Relaxed structures: BaWO4

In BaWO4, one W atom in 8 was replaced by Ni, Ga or Ru. All runs used one cell of 48 atoms, in which the atoms and the lattice relaxed.

Ni substituting for W in BaWO4 (I41/a), 1 in 8, spin-polarized, relaxed in HSE06:
{"group": "I-4", "cell": {"a": 7.981, "c": 25.587}, "sites": [["Ba", "4e", 0, 0, 0.25], ["Ba", "4f", 0, 0.5, 0.5036], ["Ba", "8g", 0.2469, 0.7484, 0.1245], ["Ni", "2b", 0, 0, 0.5], ["O", "8g", 0.054, 0.6762, 0.2111], ["O", "8g", 0.0547, 0.1751, 0.9608], ["O", "8g", 0.0554, 0.676, 0.7112], ["O", "8g", 0.068, 0.3077, 0.5902], ["O", "8g", 0.0722, 0.8044, 0.3355], ["O", "8g", 0.0727, 0.8095, 0.8359], ["O", "8g", 0.0803, 0.1819, 0.4738], ["O", "8g", 0.0831, 0.3089, 0.0851], ["W", "2a", 0, 0, 0], ["W", "2c", 0, 0.5, 0.25], ["W", "2d", 0, 0.5, 0.75], ["W", "8g", 0.248, 0.2507, 0.6263]]}

Ni substituting for W in BaWO4 (I41/a), 1 in 8, spin-polarized, relaxed in PBEsol:
{"group": "I-4", "cell": {"a": 7.904, "c": 25.163}, "sites": [["Ba", "4e", 0, 0, 0.2502], ["Ba", "4f", 0, 0.5, 0.5018], ["Ba", "8g", 0.248, 0.2499, 0.3758], ["Ni", "2b", 0, 0, 0.5], ["O", "8g", 0.0515, 0.1794, 0.96], ["O", "8g", 0.0522, 0.6797, 0.2101], ["O", "8g", 0.0523, 0.6798, 0.7102], ["O", "8g", 0.0668, 0.1793, 0.4676], ["O", "8g", 0.0677, 0.8059, 0.8351], ["O", "8g", 0.0682, 0.3067, 0.5877], ["O", "8g", 0.0703, 0.8019, 0.3353], ["O", "8g", 0.0743, 0.3039, 0.0845], ["W", "2a", 0, 0, 0], ["W", "2c", 0, 0.5, 0.25], ["W", "2d", 0, 0.5, 0.75], ["W", "8g", 0.2479, 0.75, 0.8743]]}

Ni substituting for W in BaWO4 (I41/a), 1 in 8, spin-polarized, relaxed in r2SCAN:
{"group": "I-4", "cell": {"a": 7.956, "c": 25.447}, "sites": [["Ba", "4e", 0, 0, 0.2502], ["Ba", "4f", 0, 0.5, 0.502], ["Ba", "8g", 0.2483, 0.2504, 0.3757], ["Ni", "2b", 0, 0, 0.5], ["O", "8g", 0.0529, 0.1772, 0.9604], ["O", "8g", 0.0535, 0.6776, 0.2106], ["O", "8g", 0.0538, 0.6776, 0.7107], ["O", "8g", 0.0701, 0.308, 0.5884], ["O", "8g", 0.0703, 0.8076, 0.8355], ["O", "8g", 0.0711, 0.1769, 0.4687], ["O", "8g", 0.0721, 0.8034, 0.3356], ["O", "8g", 0.0771, 0.3059, 0.0849], ["W", "2a", 0, 0, 0], ["W", "2c", 0, 0.5, 0.25], ["W", "2d", 0, 0.5, 0.75], ["W", "8g", 0.2483, 0.7499, 0.8742]]}

Ni substituting for W in BaWO4 (I41/a), 1 in 8, spin-polarized, relaxed in r2SCAN+rVV10:
{"group": "I-4", "cell": {"a": 7.914, "c": 25.235}, "sites": [["Ba", "4e", 0, 0, 0.2502], ["Ba", "4f", 0, 0.5, 0.5019], ["Ba", "8g", 0.2479, 0.2504, 0.3758], ["Ni", "2b", 0, 0, 0.5], ["O", "8g", 0.0508, 0.1785, 0.96], ["O", "8g", 0.0519, 0.6789, 0.2103], ["O", "8g", 0.0523, 0.6788, 0.7103], ["O", "8g", 0.0684, 0.8064, 0.8352], ["O", "8g", 0.0692, 0.3067, 0.588], ["O", "8g", 0.0713, 0.8017, 0.3352], ["O", "8g", 0.0718, 0.1773, 0.4684], ["O", "8g", 0.0757, 0.3046, 0.0845], ["W", "2a", 0, 0, 0], ["W", "2c", 0, 0.5, 0.25], ["W", "2d", 0, 0.5, 0.75], ["W", "8g", 0.2478, 0.7502, 0.8742]]}

Ni substituting for W in BaWO4 (I41/a), 1 in 8, spin-polarized, relaxed in HISS:
{"group": "I-4", "cell": {"a": 7.977, "c": 25.312}, "sites": [["Ba", "4e", 0, 0, 0.2503], ["Ba", "4f", 0, 0.5, 0.5049], ["Ba", "8g", 0.2446, 0.7493, 0.1242], ["Ni", "2b", 0, 0, 0.5], ["O", "8g", 0.05, 0.175, 0.9603], ["O", "8g", 0.0508, 0.6762, 0.2108], ["O", "8g", 0.0532, 0.6758, 0.7109], ["O", "8g", 0.0663, 0.3059, 0.5915], ["O", "8g", 0.0714, 0.8016, 0.3349], ["O", "8g", 0.0726, 0.8092, 0.8355], ["O", "8g", 0.0869, 0.3086, 0.0844], ["O", "8g", 0.0967, 0.1866, 0.479], ["W", "2a", 0, 0, 0], ["W", "2c", 0, 0.5, 0.25], ["W", "2d", 0, 0.5, 0.75], ["W", "8g", 0.2476, 0.2507, 0.6269]]}

Ga substituting for W in BaWO4 (I41/a), 1 in 8, spin-polarized, relaxed in HSE06:
{"group": "I-4", "cell": {"a": 8.008, "c": 25.55}, "sites": [["Ba", "4e", 0, 0, 0.2499], ["Ba", "4f", 0, 0.5, 0.5022], ["Ba", "8g", 0.2466, 0.7495, 0.1254], ["Ga", "2b", 0, 0, 0.5], ["O", "8g", 0.0527, 0.6763, 0.2112], ["O", "8g", 0.0542, 0.676, 0.7112], ["O", "8g", 0.0562, 0.1749, 0.961], ["O", "8g", 0.0634, 0.1889, 0.4643], ["O", "8g", 0.0703, 0.3021, 0.5881], ["O", "8g", 0.0721, 0.8037, 0.3352], ["O", "8g", 0.0742, 0.8055, 0.836], ["O", "8g", 0.0799, 0.3069, 0.0858], ["W", "2a", 0, 0, 0], ["W", "2c", 0, 0.5, 0.25], ["W", "2d", 0, 0.5, 0.75], ["W", "8g", 0.2481, 0.2489, 0.626]]}

Ga substituting for W in BaWO4 (I41/a), 1 in 8, spin-polarized, relaxed in PBEsol:
{"group": "I-4", "cell": {"a": 7.929, "c": 25.153}, "sites": [["Ba", "4e", 0, 0, 0.2496], ["Ba", "4f", 0, 0.5, 0.5017], ["Ba", "8g", 0.2467, 0.2524, 0.3752], ["Ga", "2b", 0, 0, 0.5], ["O", "8g", 0.0501, 0.6798, 0.2102], ["O", "8g", 0.0519, 0.6796, 0.7103], ["O", "8g", 0.0524, 0.191, 0.4616], ["O", "8g", 0.0546, 0.1783, 0.9601], ["O", "8g", 0.0659, 0.3013, 0.5873], ["O", "8g", 0.0697, 0.8012, 0.3341], ["O", "8g", 0.07, 0.8029, 0.8355], ["O", "8g", 0.0764, 0.3038, 0.0845], ["W", "2a", 0, 0, 0], ["W", "2c", 0, 0.5, 0.25], ["W", "2d", 0, 0.5, 0.75], ["W", "8g", 0.2476, 0.2494, 0.6258]]}

Ga substituting for W in BaWO4 (I41/a), 1 in 8, spin-polarized, relaxed in r2SCAN:
{"group": "I-4", "cell": {"a": 7.986, "c": 25.442}, "sites": [["Ba", "4e", 0, 0, 0.2497], ["Ba", "4f", 0, 0.5, 0.5021], ["Ba", "8g", 0.2467, 0.7483, 0.1252], ["Ga", "2b", 0, 0, 0.5], ["O", "8g", 0.0511, 0.6778, 0.2107], ["O", "8g", 0.0532, 0.6774, 0.7108], ["O", "8g", 0.0555, 0.1762, 0.9606], ["O", "8g", 0.0597, 0.1889, 0.4632], ["O", "8g", 0.0685, 0.3011, 0.5877], ["O", "8g", 0.0711, 0.8024, 0.3347], ["O", "8g", 0.0725, 0.8043, 0.8359], ["O", "8g", 0.0788, 0.306, 0.0852], ["W", "2a", 0, 0, 0], ["W", "2c", 0, 0.5, 0.25], ["W", "2d", 0, 0.5, 0.75], ["W", "8g", 0.2479, 0.2489, 0.6259]]}

Ga substituting for W in BaWO4 (I41/a), 1 in 8, spin-polarized, relaxed in r2SCAN+rVV10:
{"group": "I-4", "cell": {"a": 7.945, "c": 25.222}, "sites": [["Ba", "4e", 0, 0, 0.2497], ["Ba", "4f", 0, 0.5, 0.5021], ["Ba", "8g", 0.2466, 0.7482, 0.1252], ["Ga", "2b", 0, 0, 0.5], ["O", "8g", 0.0493, 0.6791, 0.2103], ["O", "8g", 0.0517, 0.6787, 0.7104], ["O", "8g", 0.0539, 0.1776, 0.9602], ["O", "8g", 0.0572, 0.1896, 0.4625], ["O", "8g", 0.0673, 0.2992, 0.5873], ["O", "8g", 0.0699, 0.8005, 0.3342], ["O", "8g", 0.0712, 0.8027, 0.8356], ["O", "8g", 0.0772, 0.3046, 0.0848], ["W", "2a", 0, 0, 0], ["W", "2c", 0, 0.5, 0.25], ["W", "2d", 0, 0.5, 0.75], ["W", "8g", 0.248, 0.2488, 0.6258]]}

Ga substituting for W in BaWO4 (I41/a), 1 in 8, spin-polarized, relaxed in HISS:
{"group": "I-4", "cell": {"a": 7.985, "c": 25.295}, "sites": [["Ba", "4e", 0, 0, 0.2501], ["Ba", "4f", 0, 0.5, 0.5022], ["Ba", "8g", 0.247, 0.7504, 0.1255], ["Ga", "2b", 0, 0, 0.5], ["O", "8g", 0.0502, 0.6766, 0.211], ["O", "8g", 0.0514, 0.6763, 0.711], ["O", "8g", 0.0534, 0.1753, 0.9608], ["O", "8g", 0.064, 0.1882, 0.4642], ["O", "8g", 0.0714, 0.3001, 0.588], ["O", "8g", 0.0717, 0.801, 0.3351], ["O", "8g", 0.0737, 0.8035, 0.8355], ["O", "8g", 0.0788, 0.3043, 0.0858], ["W", "2a", 0, 0, 0], ["W", "2c", 0, 0.5, 0.25], ["W", "2d", 0, 0.5, 0.75], ["W", "8g", 0.249, 0.2492, 0.6262]]}

Ru substituting for W in BaWO4 (I41/a), 1 in 8, spin-polarized, relaxed in HSE06:
{"group": "I-4", "cell": {"a": 7.985, "c": 25.517}, "sites": [["Ba", "4e", 0, 0, 0.25], ["Ba", "4f", 0, 0.5, 0.5007], ["Ba", "8g", 0.2493, 0.7499, 0.625], ["O", "8g", 0.0532, 0.1751, 0.4617], ["O", "8g", 0.0546, 0.6763, 0.7112], ["O", "8g", 0.0549, 0.6762, 0.2112], ["O", "8g", 0.055, 0.1762, 0.9612], ["O", "8g", 0.0734, 0.3068, 0.5869], ["O", "8g", 0.0737, 0.8044, 0.3362], ["O", "8g", 0.0737, 0.8057, 0.8361], ["O", "8g", 0.074, 0.3046, 0.0859], ["Ru", "2b", 0, 0, 0.5], ["W", "2a", 0, 0, 0], ["W", "2c", 0, 0.5, 0.25], ["W", "2d", 0, 0.5, 0.75], ["W", "8g", 0.2497, 0.7503, 0.8749]]}

Ru substituting for W in BaWO4 (I41/a), 1 in 8, spin-polarized, relaxed in PBEsol:
{"group": "I-4", "cell": {"a": 7.916, "c": 25.16}, "sites": [["Ba", "4e", 0, 0, 0.2501], ["Ba", "4f", 0, 0.5, 0.5007], ["Ba", "8g", 0.2495, 0.7501, 0.625], ["O", "8g", 0.0501, 0.1792, 0.4607], ["O", "8g", 0.0521, 0.6798, 0.7103], ["O", "8g", 0.0522, 0.6798, 0.2103], ["O", "8g", 0.0525, 0.1797, 0.9603], ["O", "8g", 0.0698, 0.3044, 0.5861], ["O", "8g", 0.07, 0.8032, 0.8352], ["O", "8g", 0.0703, 0.8017, 0.3353], ["O", "8g", 0.0706, 0.3021, 0.085], ["Ru", "2b", 0, 0, 0.5], ["W", "2a", 0, 0, 0], ["W", "2c", 0, 0.5, 0.25], ["W", "2d", 0, 0.5, 0.75], ["W", "8g", 0.2496, 0.7503, 0.8749]]}

Ru substituting for W in BaWO4 (I41/a), 1 in 8, spin-polarized, relaxed in r2SCAN:
{"group": "I-4", "cell": {"a": 7.972, "c": 25.415}, "sites": [["Ba", "4e", 0, 0, 0.2501], ["Ba", "4f", 0, 0.5, 0.5007], ["Ba", "8g", 0.2495, 0.75, 0.625], ["O", "8g", 0.0519, 0.1772, 0.4611], ["O", "8g", 0.0534, 0.6776, 0.7107], ["O", "8g", 0.0535, 0.6776, 0.2107], ["O", "8g", 0.0536, 0.1775, 0.9607], ["O", "8g", 0.072, 0.3053, 0.5864], ["O", "8g", 0.0723, 0.8044, 0.8357], ["O", "8g", 0.0724, 0.803, 0.3358], ["O", "8g", 0.0727, 0.3035, 0.0855], ["Ru", "2b", 0, 0, 0.5], ["W", "2a", 0, 0, 0], ["W", "2c", 0, 0.5, 0.25], ["W", "2d", 0, 0.5, 0.75], ["W", "8g", 0.2497, 0.2497, 0.125]]}

Ru substituting for W in BaWO4 (I41/a), 1 in 8, spin-polarized, relaxed in r2SCAN+rVV10:
{"group": "I-4", "cell": {"a": 7.929, "c": 25.199}, "sites": [["Ba", "4e", 0, 0, 0.2501], ["Ba", "4f", 0, 0.5, 0.5006], ["Ba", "8g", 0.2495, 0.7501, 0.625], ["O", "8g", 0.05, 0.1784, 0.4607], ["O", "8g", 0.0517, 0.679, 0.7104], ["O", "8g", 0.0519, 0.679, 0.2104], ["O", "8g", 0.0519, 0.1789, 0.9604], ["O", "8g", 0.0707, 0.3037, 0.586], ["O", "8g", 0.0708, 0.8027, 0.8353], ["O", "8g", 0.0711, 0.8013, 0.3354], ["O", "8g", 0.0713, 0.3018, 0.0851], ["Ru", "2b", 0, 0, 0.5], ["W", "2a", 0, 0, 0], ["W", "2c", 0, 0.5, 0.25], ["W", "2d", 0, 0.5, 0.75], ["W", "8g", 0.2497, 0.7503, 0.875]]}

Ru substituting for W in BaWO4 (I41/a), 1 in 8, spin-polarized, relaxed in HISS:
{"group": "I-4", "cell": {"a": 7.963, "c": 25.235}, "sites": [["Ba", "4e", 0, 0, 0.2501], ["Ba", "4f", 0, 0.5, 0.5006], ["Ba", "8g", 0.2493, 0.7501, 0.625], ["O", "8g", 0.0507, 0.1749, 0.4616], ["O", "8g", 0.052, 0.6766, 0.7109], ["O", "8g", 0.0524, 0.6765, 0.2109], ["O", "8g", 0.0525, 0.1764, 0.9609], ["O", "8g", 0.0732, 0.3045, 0.5866], ["O", "8g", 0.0732, 0.8033, 0.8358], ["O", "8g", 0.0735, 0.8018, 0.336], ["O", "8g", 0.0738, 0.3021, 0.0857], ["Ru", "2b", 0, 0, 0.5], ["W", "2a", 0, 0, 0], ["W", "2c", 0, 0.5, 0.25], ["W", "2d", 0, 0.5, 0.75], ["W", "8g", 0.2495, 0.7503, 0.8749]]}
